Relaxed structures: GaAl

In GaAl, a fraction x of the Ga atoms was replaced by In. Every composition used one cell of 8 atoms with 4 of these sites, and the atoms and the lattice relaxed.

InAl (Pm), unstable to distortion according to a learned potential, relaxed in PBEsol:
{"group": "Pm", "cell": {"a": 5.371, "b": 3.105, "c": 10.475, "beta": 103.37}, "sites": [["Al", "1a", 0.731, 0, 0.2236], ["Al", "1b", 0.312, 0.5, 0.2509], ["Al", "1b", 0.495, 0.5, 0.0027], ["Al", "1b", 0.6956, 0.5, 0.7817], ["In", "1a", 0.0136, 0, 0.0181], ["In", "1a", 0.1784, 0, 0.7447], ["In", "1a", 0.5558, 0, 0.5251], ["In", "1b", 0.0186, 0.5, 0.4531]]}
